Computed properties of PbNbCSn (R3m)

PbNbCSn was derived from GeSiCSn (R3m; itself made from SiC by substitution) by replacing Ge by Pb, then replacing Si by Nb.

The geometry is from r2SCAN+rVV10 (our DFT code, 500 eV cutoff) under symmetry constraints. Single-point runs followed with LDA (VASP). Values from rVV10 (our DFT code) follow a separate relaxation.

Computing times, on virtual CPUs of a shared Intel Xeon (Granite Rapids) server
Method | k-points | One run
r2SCAN+rVV10 (our DFT code) | 13×13×13 | 2.1 min on 2 CPUs
r2SCAN+rVV10 (VASP) | 13×13×13 | not given
rVV10 (our DFT code) | 13×13×13 | 2.8 min on 1 CPU
LDA (VASP) | 13×13×13 | not given
One run is the wall time to compute the 4-atom cell from scratch, at fixed geometry with those k-points, plus any analysis of its bands, orbitals and charges, which differs between methods.

A machine-learned potential finds that this structure, once disturbed, distorts and gains at least 101 meV per atom. The density of states is a broadened average over interpolated bands, and can be 20% or more from the value at the Fermi level itself. The formation energy's elemental references include diamond-cubic C. The Fermi velocity is from interpolated bands, which at times puts it 10 to 20% too low.

The crystal is trigonal (R3m). Its primitive cell in POSCAR format:
PbNbCSn
1.0
2.9276 0 1.6902
0 0 3.3805
-0.9759 -9.1001 -1.6902
C Nb Pb Sn
1 1 1 1
Direct
0.9959 0.9959 0.9878
0.641 0.641 0.9229
0.5317 0.5317 0.5951
0.0814 0.0814 0.2442

Method | Formation energy (eV/atom) | Volume per atom (Å³) | Density of states at E_F (states/eV per atom) | Mean Fermi velocity (10⁵ m/s)
r2SCAN+rVV10 | 0.291 | 22.52 | 0.46 | 6.8
rVV10 | 0.282 | 23.61 | 0.51 | 6.3
LDA | n/a | n/a | 0.53 | 6.3

It has no band gap in r2SCAN+rVV10.

In r2SCAN+rVV10 it is unstable against its elements.